TiNbPd4 (Pmmm)

This crystal was derived from TaNbPd4 (Pmmm) by replacing Ta by Ti.

Method
The geometry is from r2SCAN (our DFT code, 500 eV cutoff) under symmetry constraints. Values from PBEsol (our DFT code) follow a separate relaxation.

Computing times, on virtual CPUs of a shared AMD EPYC server
Method | k-points | One run
r2SCAN (our DFT code) | 13×10×5 | 78 s on 1 CPU
PBEsol (our DFT code) | 13×10×5 | 53 s on 1 CPU
TM (VASP) | 13×10×5 | not given
r2SCAN+SOC (our DFT code) | 13×10×5 | 92 s on 2 CPUs
HSE06 (our DFT code) | 11×8×4 | 92 s on 4 CPUs
One run is the wall time to compute the 6-atom cell from scratch, at fixed geometry with those k-points, plus any analysis of its bands, orbitals and charges, which differs between methods.

The plasma energy is the unscreened one, from the bands' slopes on the Fermi surface, which was sampled on a fine grid of its own, and not on the k-mesh. It is not the plasmon's energy, which is shifted by transitions between bands. Among metals that have been measured, Drude fits to optical data mostly come within 10% of such values for simple and noble metals. They are up to about 40% lower for transition metals and their compounds, and lower still for strongly correlated ones. The mean over directions is a root mean square. The resistivity is only the part that phonons cause in a perfect, ordered crystal, by the Boltzmann equation with harmonic phonons and no thermal expansion. In tests, half of 74 compounds measured 1.1 to 2 times r2SCAN's value, or 1.2 to 2.1 times PBEsol's, in part from their defects. A quarter measured more, carbides often several times as much, and a few about a third less than was computed. The mean over directions is the inverse of the mean conductivity, and is near a polycrystal's value.

Structure
{"space_group": "Pmmm (No. 47)", "abc_angstrom": [2.895, 3.752, 8.482], "angles": [90, 90, 90], "sites": [["Nb", "1h", 0.5, 0.5, 0.5], ["Pd", "2q", 0, 0, 0.3335], ["Pd", "2t", 0.5, 0.5, 0.161], ["Ti", "1a", 0, 0, 0]]}

Properties
Property | r2SCAN | PBEsol
Formation energy (eV/atom) | −0.536 | −0.546
Volume per atom (Å³) | 15.36 | 15.01
Resistivity from phonons at 300 K (mean over directions), in μΩ cm | 22.1 | 17.0
Drude plasma energy (mean over directions), in eV | 4.77 | 4.98

It has no band gap in r2SCAN, and the states at the Fermi level are mainly Nb d, Ti d and Pd d. It has none in HSE06 either.

Stability
At 0 K, r2SCAN finds no imaginary vibration in a supercell of 240 atoms.